Relaxed structures from a DFT study of Zn on In's site in In2O3 (Ia-3)

They can include metastable forms and reference structures, such as a clean host or a free molecule. Learned potentials proposed many of the starting structures, and made any amorphous part.

A periodic cell (In31O48Zn, charge +2, net moment 1 μB), relaxed in DD-RSH-CAM:
80
Lattice="0 0 -10.1568 0 10.1568 0 10.1568 0 0" pbc="T T T"
In 7.618 7.281 -10.151
O 3.709 1.359 -9.206
O 6.477 3.737 -9.182
O 8.864 8.813 -9.15
O 1.382 6.611 -9.125
O 9.153 1.453 -8.868
O 0.96 3.76 -8.839
O 3.713 4.122 -8.755
O 6.032 6.519 -8.808
O 4.007 8.733 -8.831
O 6.429 0.968 -8.734
O 8.768 6.022 -8.746
O 1.129 9.681 -8.121
In 5.054 2.548 -7.969
In 10.027 7.48 -7.847
Zn 3.357 0.007 -7.61
In 7.964 -0.001 -7.619
In 2.211 5.079 -7.618
In 7.209 5.08 -7.617
In 10.029 2.677 -7.39
In 5.053 7.613 -7.266
O 1.189 0.408 -7.172
O 8.77 4.133 -6.49
O 3.714 6.038 -6.479
O 6.43 9.192 -6.5
O 4.016 1.431 -6.398
O 6.035 3.64 -6.426
O 0.961 6.396 -6.398
O 9.152 8.704 -6.368
O 8.88 1.343 -6.09
O 1.385 3.54 -6.114
O 6.477 6.422 -6.053
O 3.71 8.8 -6.027
In 7.622 2.877 -5.085
In 5.096 5.089 -5.069
In 2.563 7.278 -5.066
In 5.081 10.148 -5.063
In 2.63 2.26 -5.003
In 0.006 5.041 -5.045
In 7.583 7.925 -5.048
In 10.064 10.089 -4.974
O 6.522 1.337 -4.138
O 3.692 3.771 -4.086
O 8.748 6.405 -4.088
O 1.402 8.797 -4.055
O 1.017 1.383 -3.863
O 9.203 3.637 -3.75
O 6.449 4.099 -3.669
O 1.363 6.041 -3.662
O 4.123 6.501 -3.729
O 6.064 8.745 -3.721
O 3.768 1.001 -3.628
O 8.8 9.139 -3.592
In 5.123 2.56 -2.869
In 0.018 7.586 -2.854
In 2.236 0 -2.54
In 7.25 0 -2.539
In 2.907 5.08 -2.539
In 7.963 5.079 -2.539
In 0.018 2.571 -2.224
In 5.121 7.6 -2.207
O 8.8 1.019 -1.489
O 6.064 1.413 -1.356
O 1.363 4.116 -1.417
O 6.446 6.059 -1.409
O 3.765 9.159 -1.448
O 4.122 3.658 -1.348
O 9.201 6.52 -1.33
O 1.014 8.771 -1.219
O 1.401 1.359 -1.025
O 8.748 3.752 -0.991
O 3.691 6.389 -0.991
O 6.516 8.821 -0.941
In 10.06 0.064 -0.109
In 2.626 7.899 -0.072
In 5.078 0.011 -0.012
In 7.583 2.232 -0.03
In 2.562 2.879 -0.011
In 0.006 5.117 -0.035
In 5.093 5.069 -0.008

A periodic cell (In31O48Zn, charge +1), relaxed in DD-RSH-CAM:
80
Lattice="0 0 -10.1568 0 10.1568 0 10.1568 0 0" pbc="T T T"
In 7.62 7.286 -10.145
O 3.705 1.37 -9.214
O 6.482 3.739 -9.181
O 8.796 8.818 -9.169
O 1.4 6.601 -9.139
O 9.123 1.467 -8.855
O 0.961 3.735 -8.827
O 3.716 4.127 -8.75
O 6.039 6.513 -8.805
O 4.02 8.734 -8.834
O 6.417 0.966 -8.733
O 8.798 6.05 -8.738
O 1.112 9.653 -8.182
In 5.049 2.531 -7.964
In 10.091 7.585 -7.886
Zn 3.156 0.002 -7.617
In 2.197 5.079 -7.619
In 7.246 5.079 -7.618
In 7.949 10.156 -7.618
In 10.091 2.572 -7.352
In 5.047 7.626 -7.272
O 1.125 0.484 -7.076
O 8.797 4.107 -6.498
O 3.716 6.03 -6.485
O 6.417 9.19 -6.502
O 4.022 1.425 -6.4
O 6.042 3.644 -6.43
O 0.961 6.42 -6.409
O 9.124 8.69 -6.382
O 8.804 1.337 -6.068
O 1.402 3.552 -6.099
O 6.482 6.418 -6.054
O 3.706 8.788 -6.02
In 7.623 2.869 -5.09
In 0.002 5.045 -5.066
In 5.099 5.086 -5.077
In 2.563 7.271 -5.072
In 7.59 7.932 -5.056
In 5.071 10.146 -5.079
In 10.12 10.084 -5.077
In 2.639 2.242 -5.015
O 6.508 1.339 -4.124
O 3.699 3.762 -4.086
O 8.749 6.405 -4.09
O 1.409 8.79 -4.056
O 1.016 1.383 -3.878
O 9.207 3.64 -3.744
O 6.453 4.1 -3.67
O 1.362 6.036 -3.667
O 4.128 6.495 -3.729
O 6.075 8.745 -3.727
O 3.764 0.991 -3.624
O 8.825 9.159 -3.631
In 5.127 2.55 -2.868
In 0.015 7.605 -2.858
In 2.217 0 -2.54
In 7.28 0 -2.54
In 2.907 5.079 -2.539
In 7.972 5.077 -2.539
In 0.013 2.551 -2.221
In 5.124 7.608 -2.21
O 3.762 9.167 -1.453
O 8.825 0.997 -1.448
O 6.075 1.411 -1.351
O 4.129 3.662 -1.35
O 1.361 4.119 -1.413
O 6.452 6.058 -1.409
O 9.206 6.516 -1.336
O 1.015 8.773 -1.204
O 1.409 1.366 -1.025
O 8.749 3.751 -0.988
O 3.698 6.396 -0.992
O 6.506 8.818 -0.957
In 2.637 7.916 -0.062
In 5.071 0.011 0.001
In 10.119 0.07 -0.002
In 7.589 2.226 -0.024
In 2.563 2.885 -0.008
In 0.002 5.112 -0.014
In 5.099 5.072 -0.001

A periodic cell (In31O48Zn, net moment 1 μB), relaxed in DD-RSH-CAM:
80
Lattice="0 0 -10.1568 0 10.1568 0 10.1568 0 0" pbc="T T T"
In 0.014 0.003 -10.153
In 5.064 0.007 -10.137
In 5.073 5.087 -10.143
In 7.614 7.278 -10.146
In 2.545 7.999 -10.117
O 3.68 1.362 -9.212
O 6.482 3.733 -9.175
O 1.412 6.437 -9.18
O 8.743 8.818 -9.176
O 9.17 1.422 -8.825
O 0.955 3.679 -8.816
O 6.042 6.501 -8.799
O 4.117 8.742 -8.816
O 6.424 0.98 -8.724
O 3.716 4.109 -8.743
O 8.8 6.054 -8.744
O 1.359 9.203 -8.733
In 5.029 2.516 -7.951
In 0.017 7.633 -7.961
Zn 2.973 10.093 -7.704
In 2.19 5.072 -7.629
In 7.245 5.084 -7.624
In 7.951 10.152 -7.619
In 10.079 2.592 -7.319
In 5.049 7.635 -7.271
O 1.247 0.815 -6.731
O 8.784 4.122 -6.487
O 3.718 6.025 -6.487
O 6.428 9.19 -6.484
O 3.991 1.412 -6.413
O 6.025 3.647 -6.419
O 0.963 6.449 -6.428
O 9.182 8.738 -6.415
O 8.751 1.355 -6.054
O 1.394 3.618 -6.068
O 6.484 6.426 -6.05
O 3.676 8.786 -6.037
In 7.599 2.881 -5.079
In 5.085 5.099 -5.071
In 10.154 5.067 -5.069
In 2.545 7.278 -5.088
In 7.594 7.959 -5.068
In 5.037 10.15 -5.096
In 2.627 2.256 -5.016
In 10.101 10.133 -5.046
O 6.477 1.349 -4.113
O 3.686 3.772 -4.073
O 8.74 6.423 -4.104
O 1.393 8.812 -4.108
O 1.001 1.416 -3.835
O 9.189 3.655 -3.734
O 6.439 4.113 -3.661
O 1.352 6.046 -3.672
O 4.106 6.506 -3.718
O 6.04 8.749 -3.723
O 3.745 0.994 -3.628
O 8.792 9.174 -3.646
In 5.106 2.555 -2.858
In 0.002 7.61 -2.876
In 7.256 0 -2.531
In 2.891 5.109 -2.511
In 7.963 5.084 -2.53
In 2.2 10.145 -2.548
In 0.001 2.539 -2.208
In 5.074 7.628 -2.178
O 8.817 0.979 -1.43
O 1.353 4.104 -1.415
O 6.427 6.056 -1.405
O 3.729 9.192 -1.418
O 6.065 1.417 -1.342
O 4.116 3.678 -1.342
O 9.184 6.498 -1.348
O 0.978 8.743 -1.347
O 1.407 1.353 -1.023
O 8.742 3.735 -0.977
O 3.657 6.442 -0.952
O 6.491 8.816 -0.961
In 7.606 2.202 -0.001
In 2.549 2.871 -0.005
In 0 5.093 -0.006

A periodic cell (In31O48Zn, charge -1), relaxed in DD-RSH-CAM:
80
Lattice="0 0 -10.1568 0 10.1568 0 10.1568 0 0" pbc="T T T"
In 0.002 5.079 -10.155
In 5.073 5.08 -10.154
In 7.613 7.277 -10.153
In 0.024 0.002 -10.136
In 5.05 0.003 -10.127
In 2.548 2.868 -10.147
In 2.552 7.994 -10.119
O 3.665 1.357 -9.19
O 6.486 3.727 -9.186
O 1.417 6.422 -9.187
O 8.738 8.813 -9.186
O 9.185 1.42 -8.813
O 0.97 3.662 -8.813
O 6.051 6.494 -8.809
O 4.111 8.741 -8.818
O 6.437 0.973 -8.744
O 3.728 4.117 -8.743
O 8.81 6.055 -8.743
O 1.354 9.192 -8.733
In 5.049 2.509 -7.958
In 0.025 7.641 -7.969
In 7.964 -0.001 -7.62
In 2.19 5.078 -7.62
In 7.266 5.078 -7.619
Zn 2.855 10.151 -7.619
In 0.026 2.513 -7.271
In 5.05 7.646 -7.282
O 1.356 0.961 -6.507
O 8.811 4.1 -6.498
O 3.729 6.04 -6.497
O 6.437 9.182 -6.496
O 4.113 1.416 -6.419
O 6.051 3.662 -6.432
O 0.971 6.493 -6.427
O 9.185 8.736 -6.427
O 8.738 1.343 -6.054
O 1.417 3.733 -6.054
O 6.486 6.428 -6.054
O 3.663 8.801 -6.052
In 2.552 2.161 -5.122
In 7.613 2.879 -5.087
In 0.002 5.076 -5.084
In 5.073 5.075 -5.086
In 2.549 7.288 -5.092
In 7.611 7.967 -5.082
In 0.025 10.154 -5.104
In 5.051 10.153 -5.113
O 6.49 1.345 -4.112
O 3.659 3.724 -4.115
O 8.739 6.425 -4.108
O 1.411 8.805 -4.098
O 3.729 0.968 -3.658
O 0.972 1.414 -3.737
O 9.181 3.663 -3.733
O 6.424 4.105 -3.666
O 1.346 6.052 -3.668
O 4.106 6.488 -3.729
O 6.045 8.742 -3.733
O 8.809 9.186 -3.671
In 5.07 2.531 -2.893
In 0 7.623 -2.884
In 2.19 0 -2.541
In 7.265 -0.001 -2.541
In 2.884 5.078 -2.542
In 7.959 5.078 -2.542
In 0 2.532 -2.199
In 5.07 7.625 -2.19
O 8.809 0.97 -1.413
O 6.046 1.413 -1.35
O 4.107 3.668 -1.355
O 1.347 4.103 -1.415
O 6.425 6.051 -1.417
O 9.182 6.492 -1.35
O 3.729 9.188 -1.425
O 0.972 8.741 -1.346
O 1.411 1.35 -0.984
O 8.739 3.73 -0.975
O 3.659 6.432 -0.969
O 6.489 8.81 -0.971
In 7.611 2.188 0

A periodic cell (In31O48Zn, net moment 1 μB), relaxed in DD-RSH-CAM:
80
Lattice="0 0 -10.1568 0 10.1568 0 10.1568 0 0" pbc="T T T"
In 2.547 2.882 -10.155
In 5.046 0.012 -10.143
O 3.677 1.371 -9.201
O 6.481 3.727 -9.19
O 1.398 6.54 -9.17
O 8.752 8.805 -9.181
O 6.427 0.964 -8.752
O 9.175 1.425 -8.831
O 0.967 3.712 -8.815
O 3.717 4.13 -8.754
O 8.789 6.039 -8.751
O 6.029 6.507 -8.808
O 3.994 8.763 -8.804
O 1.251 9.329 -8.539
In 5.052 2.521 -7.972
In 10.087 7.568 -7.918
Zn 2.977 0.049 -7.554
In 7.95 0.005 -7.617
In 2.19 5.081 -7.611
In 7.252 5.07 -7.615
In 0.027 2.509 -7.284
In 5.037 7.639 -7.273
O 1.331 0.891 -6.581
O 8.81 4.096 -6.503
O 3.716 6.039 -6.49
O 6.426 9.178 -6.507
O 4.103 1.409 -6.426
O 6.043 3.655 -6.443
O 0.96 6.466 -6.42
O 9.166 8.722 -6.416
O 8.744 1.335 -6.065
O 1.418 3.696 -6.059
O 6.48 6.426 -6.057
O 3.685 8.79 -6.022
In 2.555 2.164 -5.112
In 7.617 2.871 -5.099
In 0 5.058 -5.079
In 5.077 5.067 -5.091
In 2.551 7.278 -5.075
In 7.611 7.955 -5.077
In 0.031 10.142 -5.108
In 5.068 10.146 -5.097
O 6.491 1.337 -4.122
O 3.669 3.716 -4.125
O 8.744 6.419 -4.103
O 1.419 8.793 -4.054
O 0.987 1.409 -3.757
O 3.734 0.964 -3.661
O 9.189 3.654 -3.74
O 6.435 4.097 -3.678
O 1.353 6.044 -3.667
O 4.118 6.476 -3.73
O 6.067 8.736 -3.734
O 8.826 9.182 -3.66
In 5.082 2.53 -2.901
In 0.004 7.617 -2.875
In 2.894 5.054 -2.564
In 7.965 5.073 -2.551
In 7.265 10.155 -2.553
In 2.204 0.009 -2.535
In 0.006 2.544 -2.212
In 5.102 7.607 -2.213
O 8.8 0.982 -1.44
O 6.051 1.409 -1.358
O 4.112 3.659 -1.365
O 1.353 4.112 -1.411
O 6.442 6.048 -1.416
O 3.744 9.17 -1.441
O 9.193 6.505 -1.346
O 1.001 8.744 -1.248
O 1.401 1.353 -0.986
O 8.741 3.735 -0.985
O 3.688 6.397 -0.998
O 6.48 8.814 -0.963
In 10.108 0.031 -0.029
In 7.6 2.201 -0.012
In 5.086 5.065 -0.007
In 10.153 5.089 -0.011
In 7.603 7.278 0.001
In 2.619 7.918 -0.047

A periodic cell (In31O48Zn, charge +3, net moment 2 μB), relaxed in HSE06:
80
Lattice="0 0 -10.1568 0 10.1568 0 10.1568 0 0" pbc="T T T"
O 3.702 1.369 -9.222
O 6.497 3.726 -9.19
O 8.859 8.812 -9.151
O 1.395 6.614 -9.104
O 9.167 1.439 -8.867
O 6.072 6.503 -8.867
O 0.981 3.746 -8.843
O 3.979 8.74 -8.75
O 6.419 0.96 -8.721
O 3.736 4.143 -8.735
O 8.794 6.013 -8.745
O 1.109 9.656 -8.057
In 5.068 2.565 -7.97
In 10.026 7.491 -7.835
Zn 3.333 0.111 -7.708
In 2.217 5.102 -7.632
In 7.249 5.053 -7.638
In 7.94 10.147 -7.622
In 10.051 2.657 -7.394
In 5.127 7.566 -7.365
O 1.127 0.385 -7.106
O 8.786 4.119 -6.499
O 3.732 6.169 -6.508
O 6.296 9.169 -6.528
O 4.001 1.414 -6.41
O 6.028 3.64 -6.421
O 0.959 6.395 -6.38
O 9.082 8.698 -6.368
O 8.854 1.33 -6.097
O 1.403 3.553 -6.124
O 6.503 6.41 -6.084
O 3.468 8.925 -5.915
In 5.115 0.055 -5.051
In 7.634 2.876 -5.094
In 5.114 5.104 -5.073
In 2.622 2.267 -5
In 10.154 5.016 -5.046
In 2.5 7.191 -5.014
In 7.572 7.901 -5.027
In 10.058 10.092 -4.984
O 6.552 1.341 -4.135
O 3.695 3.79 -4.107
O 8.746 6.391 -4.09
O 1.425 8.801 -4.075
O 1.019 1.382 -3.864
O 9.206 3.612 -3.755
O 6.451 4.106 -3.676
O 4.119 6.506 -3.737
O 6.047 8.748 -3.74
O 3.779 1 -3.627
O 1.337 6.011 -3.626
O 8.806 9.127 -3.586
In 5.136 2.573 -2.871
In 0.014 7.591 -2.844
In 2.242 0.004 -2.53
In 2.912 5.068 -2.526
In 7.974 5.066 -2.54
In 7.266 10.155 -2.533
In 0.029 2.558 -2.226
In 5.122 7.602 -2.204
O 8.817 1.009 -1.493
O 6.074 1.424 -1.355
O 1.364 4.111 -1.42
O 6.452 6.058 -1.438
O 3.771 9.166 -1.416
O 4.128 3.646 -1.347
O 9.214 6.521 -1.325
O 1.019 8.756 -1.223
O 1.421 1.348 -1.011
O 8.757 3.751 -0.989
O 3.695 6.387 -0.982
O 6.525 8.825 -0.94
In 10.078 0.054 -0.1
In 2.623 7.894 -0.061
In 5.097 0.022 -0.024
In 7.608 2.227 -0.035
In 2.556 2.893 -0.012
In 0.015 5.111 -0.031
In 5.117 5.054 -0.034
In 7.652 7.283 -0.018

A periodic cell (In31O48Zn, net moment 1 μB), relaxed in HSE06:
80
Lattice="0 0 -10.1568 0 10.1568 0 10.1568 0 0" pbc="T T T"
In 0.003 0.019 -10.149
In 5.062 0.015 -10.133
In 5.069 5.089 -10.146
In 7.608 7.283 -10.146
In 2.556 8.002 -10.109
O 3.661 1.354 -9.195
O 6.484 3.739 -9.183
O 1.413 6.46 -9.176
O 8.743 8.82 -9.183
O 9.159 1.431 -8.837
O 0.96 3.676 -8.827
O 6.037 6.51 -8.801
O 4.096 8.761 -8.798
O 6.421 0.981 -8.724
O 3.719 4.116 -8.738
O 8.806 6.057 -8.732
O 1.33 9.272 -8.642
In 5.04 2.521 -7.955
In 10.156 7.627 -7.947
Zn 2.982 10.131 -7.66
In 2.189 5.073 -7.626
In 7.25 5.082 -7.621
In 7.951 10.151 -7.623
In 10.107 2.556 -7.322
In 5.048 7.638 -7.265
O 1.284 0.815 -6.719
O 8.801 4.112 -6.504
O 3.72 6.027 -6.493
O 6.428 9.187 -6.491
O 4.048 1.413 -6.416
O 6.034 3.647 -6.422
O 0.961 6.454 -6.42
O 9.169 8.717 -6.415
O 8.754 1.344 -6.057
O 1.403 3.626 -6.074
O 6.484 6.424 -6.045
O 3.664 8.8 -6.038
In 2.612 2.213 -5.065
In 7.604 2.874 -5.088
In 5.078 5.086 -5.074
In 10.153 5.06 -5.074
In 2.545 7.277 -5.087
In 7.595 7.956 -5.064
In 5.051 10.149 -5.096
In 10.129 10.119 -5.083
O 6.489 1.341 -4.117
O 3.662 3.756 -4.095
O 8.735 6.417 -4.104
O 1.409 8.806 -4.098
O 0.994 1.417 -3.841
O 9.186 3.646 -3.743
O 6.43 4.108 -3.659
O 1.341 6.044 -3.665
O 4.107 6.504 -3.72
O 6.04 8.742 -3.724
O 3.742 0.979 -3.633
O 8.806 9.178 -3.648
In 5.09 2.548 -2.872
In 0 7.613 -2.871
In 7.263 0.001 -2.537
In 2.885 5.097 -2.522
In 7.958 5.082 -2.533
In 2.2 10.146 -2.546
In 0.004 2.538 -2.22
In 5.073 7.627 -2.179
O 8.822 0.977 -1.44
O 1.342 4.107 -1.423
O 6.42 6.055 -1.412
O 3.731 9.193 -1.417
O 6.054 1.424 -1.343
O 4.113 3.672 -1.344
O 9.181 6.507 -1.34
O 0.977 8.74 -1.314
O 1.414 1.352 -1.021
O 8.738 3.738 -0.979
O 3.646 6.44 -0.952
O 6.492 8.825 -0.957
In 7.6 2.207 -0.008
In 2.547 2.87 -0.004
In 10.154 5.094 -0.006

A periodic cell (In31O48Zn, charge +3, net moment 2 μB), relaxed in DD-RSH-CAM:
80
Lattice="0 0 -10.1568 0 10.1568 0 10.1568 0 0" pbc="T T T"
O 3.73 1.39 -9.233
O 6.493 3.728 -9.194
O 8.863 8.808 -9.15
O 1.393 6.622 -9.104
O 9.162 1.441 -8.865
O 6.083 6.491 -8.868
O 0.977 3.754 -8.837
O 3.997 8.742 -8.756
O 6.427 0.961 -8.725
O 3.732 4.149 -8.74
O 8.792 6.013 -8.75
O 1.122 9.678 -8.065
In 5.073 2.57 -7.978
In 10.018 7.482 -7.839
Zn 3.351 0.12 -7.719
In 7.249 5.05 -7.639
In 2.217 5.107 -7.634
In 7.946 10.149 -7.623
In 10.047 2.659 -7.391
In 5.142 7.555 -7.375
O 1.129 0.401 -7.109
O 8.78 4.11 -6.495
O 3.728 6.188 -6.502
O 6.291 9.167 -6.523
O 4.013 1.408 -6.402
O 6.03 3.647 -6.428
O 0.951 6.379 -6.385
O 9.082 8.696 -6.37
O 8.857 1.327 -6.093
O 1.4 3.544 -6.119
O 6.502 6.406 -6.084
O 3.46 8.919 -5.908
In 7.635 2.878 -5.089
In 5.115 5.103 -5.072
In 5.135 0.07 -5.043
In 2.629 2.268 -4.995
In 10.147 5.015 -5.045
In 2.485 7.18 -5.007
In 7.569 7.9 -5.029
In 10.047 10.084 -4.973
O 6.551 1.351 -4.122
O 3.704 3.784 -4.102
O 8.747 6.394 -4.086
O 1.399 8.784 -4.058
O 1.024 1.37 -3.865
O 9.205 3.62 -3.75
O 6.453 4.103 -3.68
O 4.113 6.496 -3.735
O 6.048 8.755 -3.74
O 3.779 1 -3.632
O 1.337 6.005 -3.631
O 8.792 9.124 -3.59
In 5.136 2.574 -2.864
In 0.007 7.587 -2.839
In 2.237 -0.001 -2.532
In 2.913 5.067 -2.524
In 7.972 5.065 -2.54
In 7.266 10.155 -2.528
In 0.025 2.559 -2.225
In 5.12 7.603 -2.209
O 8.811 1.012 -1.486
O 6.077 1.418 -1.358
O 4.128 3.659 -1.351
O 1.369 4.109 -1.413
O 6.453 6.061 -1.438
O 3.767 9.162 -1.416
O 9.211 6.508 -1.327
O 1.02 8.764 -1.214
O 1.411 1.354 -1.018
O 8.758 3.746 -0.994
O 3.702 6.391 -0.988
O 6.519 8.818 -0.95
In 10.069 0.061 -0.104
In 2.63 7.891 -0.066
In 5.1 0.021 -0.026
In 7.606 2.226 -0.034
In 2.559 2.896 -0.013
In 0.01 5.103 -0.032
In 5.115 5.058 -0.036
In 7.651 7.279 -0.024

A periodic cell (In31O48Zn, net moment 1 μB), relaxed in DD-RSH-CAM:
80
Lattice="0 0 -10.1568 0 10.1568 0 10.1568 0 0" pbc="T T T"
In 2.545 2.88 -10.152
In 5.035 0.01 -10.141
O 3.675 1.374 -9.2
O 6.483 3.73 -9.188
O 1.393 6.542 -9.171
O 8.751 8.802 -9.183
O 6.428 0.965 -8.754
O 9.182 1.418 -8.827
O 0.965 3.71 -8.812
O 3.717 4.132 -8.752
O 8.784 6.035 -8.753
O 6.023 6.511 -8.815
O 3.98 8.752 -8.818
O 1.247 9.334 -8.519
In 5.05 2.522 -7.969
In 10.076 7.56 -7.918
In 7.951 0.007 -7.617
In 2.19 5.086 -7.61
In 7.245 5.072 -7.614
Zn 2.971 0.066 -7.532
In 0.022 2.519 -7.278
In 5.027 7.642 -7.282
O 1.352 0.943 -6.521
O 8.803 4.102 -6.497
O 3.714 6.046 -6.493
O 6.425 9.178 -6.513
O 4.118 1.418 -6.42
O 6.041 3.658 -6.441
O 0.957 6.477 -6.42
O 9.169 8.732 -6.416
O 8.743 1.34 -6.064
O 1.413 3.72 -6.058
O 6.481 6.427 -6.062
O 3.681 8.796 -6.021
In 2.548 2.161 -5.117
In 7.613 2.88 -5.095
In 5.075 5.072 -5.094
In 10.156 5.064 -5.077
In 2.549 7.286 -5.075
In 7.608 7.957 -5.079
In 0.02 10.153 -5.093
In 5.065 10.15 -5.099
O 6.492 1.342 -4.12
O 3.662 3.717 -4.127
O 8.742 6.423 -4.104
O 1.41 8.803 -4.056
O 3.732 0.965 -3.661
O 0.979 1.412 -3.735
O 9.185 3.658 -3.736
O 6.427 4.101 -3.676
O 1.352 6.051 -3.667
O 4.115 6.478 -3.737
O 6.065 8.739 -3.738
O 8.819 9.181 -3.655
In 5.076 2.529 -2.902
In 0.001 7.618 -2.876
In 7.255 0.001 -2.552
In 2.891 5.05 -2.569
In 7.962 5.073 -2.552
In 2.203 0.013 -2.532
In 0.002 2.547 -2.206
In 5.104 7.604 -2.221
O 8.791 0.983 -1.438
O 6.042 1.408 -1.357
O 4.107 3.655 -1.364
O 1.35 4.112 -1.409
O 6.439 6.046 -1.419
O 3.744 9.164 -1.449
O 9.19 6.504 -1.348
O 1 8.741 -1.248
O 1.393 1.347 -0.974
O 8.739 3.735 -0.98
O 3.687 6.388 -1.006
O 6.476 8.81 -0.964
In 2.623 7.904 -0.065
In 10.098 0.024 -0.041
In 7.594 2.2 -0.013
In 5.086 5.06 -0.01
In 10.152 5.089 -0.012
In 7.598 7.275 -0.003
